Crystal record: GaSb4As5 (Cm)

This crystal was derived from GaAl4As5 (Cm; itself made from AlAs by substitution) by replacing Al by Sb.

How was it computed?
Our DFT code relaxed the cell in r2SCAN, with our DFT code's soft PAW datasets, plane waves to 500 eV, Gaussian smearing of 0.02 eV. That geometry also served for the hybrid HSE06@PBE (GPAW). A copy was also relaxed with PBEsol (VASP).

Computing times, on virtual CPUs of a shared Intel Xeon (Granite Rapids) server
Method | k-points | One run
r2SCAN (our DFT code) | 6×6×6 | 2.5 min on 6 CPUs
r2SCAN (VASP) | 6×6×6 | not given
PBEsol (VASP) | 6×6×6 | not given
HSE06@PBE (GPAW) | 3×3×3 | not given
One run is the wall time to compute the 10-atom cell from scratch, at fixed geometry with those k-points, plus any analysis of its bands, orbitals and charges, which differs between methods.

An atom moved by 2.2 Å as the cell relaxed, so its bonds may not be those that it was built with. The cell's proportions changed by 37% as it relaxed. A machine-learned potential finds that this structure, once disturbed, distorts and gains at least 9 meV per atom. The HSE06@PBE k-mesh misses a band edge, which was reached by a step of 0.17 eV along the r2SCAN bands.

What does the calculation predict?
Band gap (eV): r2SCAN gives 0.88, HSE06@PBE gives 1.14, PBEsol gives 0.03
Formation energy (eV/atom): r2SCAN gives −0.047, PBEsol gives 0.057
Volume per atom (Å³): r2SCAN gives 32.48, PBEsol gives 29.34
Harmonic-mean hole mass (m_e): r2SCAN gives 0.40

In r2SCAN the gap is indirect; the valence edge is mainly Sb p and As p; the conduction edge is mainly Sb p and As p.

What is known of its stability?
At 0 K, the machine-learned potential PET-OMAD-S finds almost no stiffness against one strain.

Where are the atoms?
The crystal is monoclinic (Cm). Its primitive cell in fractional coordinates:
a, b, c = 3.887, 8, 11.871 Å; α, β, γ = 65.42°, 80.58°, 75.94°
Sb 0.9463 0.1363 0.9712
Sb 0.7106 0.704 0.8748
Sb 0.7007 0.0942 0.5045
Sb 0.5315 0.5039 0.4332
Ga 0.2191 0.3541 0.2078
As 0.7724 0.3861 0.0691
As 0.4549 0.2838 0.8063
As 0.3128 0.6277 0.7467
As 0.296 0.0387 0.3693
As 0.0557 0.6213 0.2672